Relaxed structures: TiCrAs

One point defect at a time was put into TiCrAs: As-on-Ti antisite; Cr-on-As antisite (next to 3 Cr and 6 Ti). The perfect cell has 27 atoms. Its lattice was held, and the atoms relaxed.

A neutral As-on-Ti antisite in TiCrAs (P-62m), 27-atom cell, spin-polarized, relaxed in r2SCAN (doubtful):
27
Lattice="6.5917 0 3.3215 -3.2959 5.7086 3.3215 -3.2959 -5.7086 3.3215" pbc="T T T"
Cr -1.666 0 1.949
As 5.955 0 3.174
Ti -1.213 -2.195 3.321
As 0.273 0 3.312
Ti -1.213 2.195 3.321
Ti 2.932 0 3.395
Cr -2.423 -4.335 4.729
Cr -2.423 4.335 4.729
Cr -1.621 0 4.929
As 0.022 -3.689 4.986
As -3.209 -1.991 4.988
As -3.209 1.991 4.988
As 0.022 3.689 4.986
As 3.344 -1.938 5.052
Cr 0.93 -1.407 5.107
Cr 0.93 1.407 5.107
As 3.344 1.938 5.052
As -4.348 0 6.553
Ti 1.92 -3.306 6.684
Ti -1.312 -2.386 6.657
As -0.003 0 6.717
Ti 2.759 0 6.706
Ti -1.312 2.386 6.657
Ti 1.92 3.306 6.684
Cr -2.109 0 7.803
Cr 0.856 -1.406 8.45
Cr 0.856 1.406 8.45

A neutral As-on-Ti antisite in TiCrAs (P-62m), 27-atom cell, spin-polarized, relaxed in PBEsol:
27
Lattice="6.5547 0 3.2912 -3.2774 5.6765 3.2912 -3.2774 -5.6765 3.2912" pbc="T T T"
Cr -1.703 0 1.882
As 6.099 0 3.233
Ti -1.269 -2.239 3.3
As 0.137 0 3.287
Ti 2.756 0 3.336
Ti -1.269 2.239 3.3
Cr -2.421 -4.257 4.826
Cr -2.421 4.257 4.826
As 0.032 -3.75 4.932
As -3.227 -1.923 4.946
Cr 0.903 -1.458 4.945
Cr -1.619 0 4.918
Cr 0.903 1.458 4.945
As -3.227 1.923 4.946
As 0.032 3.75 4.932
As 3.318 -1.91 4.956
As 3.318 1.91 4.956
Ti 1.942 -3.299 6.592
Ti -1.29 -2.307 6.567
As 0.09 0 6.583
Ti 2.713 0 6.606
Ti -1.29 2.307 6.567
Ti 1.942 3.299 6.592
As -4.352 0 6.653
Cr -1.825 0 7.854
Cr 0.864 -1.42 8.344
Cr 0.864 1.42 8.344

A neutral Cr-on-As antisite (next to 3 Cr and 6 Ti) in TiCrAs (P-62m), 27-atom cell, relaxed in r2SCAN:
{"group": "R3", "cell": {"a": 11.417, "c": 9.964}, "sites": [["As", "3a", 0, 0, 0.5022], ["As", "3a", 0, 0, 0.8541], ["As", "9b", 0.0069, 0.67, 0.0027], ["As", "9b", 0.0073, 0.3364, 0.1659], ["Cr", "3a", 0, 0, 0.1192], ["Cr", "9b", 0.0768, 0.8482, 0.1693], ["Cr", "9b", 0.0827, 0.836, 0.5063], ["Cr", "9b", 0.0853, 0.5791, 0.4977], ["Ti", "9b", 0.1883, 0.4459, 0.6642], ["Ti", "9b", 0.1939, 0.0601, 0.328], ["Ti", "9b", 0.1939, 0.0653, 0.674]]}

A neutral Cr-on-As antisite (next to 3 Cr and 6 Ti) in TiCrAs (P-62m), 27-atom cell, relaxed in PBEsol:
{"group": "R3", "cell": {"a": 11.353, "c": 9.874}, "sites": [["As", "3a", 0, 0, 0.1855], ["As", "3a", 0, 0, 0.8353], ["As", "9b", 0.0061, 0.6698, 0.3356], ["As", "9b", 0.0061, 0.3355, 0.4994], ["Cr", "3a", 0, 0, 0.4569], ["Cr", "9b", 0.0775, 0.8469, 0.5029], ["Cr", "9b", 0.0834, 0.8366, 0.8385], ["Cr", "9b", 0.0853, 0.5794, 0.831], ["Ti", "9b", 0.1899, 0.4492, 0.9972], ["Ti", "9b", 0.1938, 0.0642, 0.0065], ["Ti", "9b", 0.1942, 0.0601, 0.6629]]}
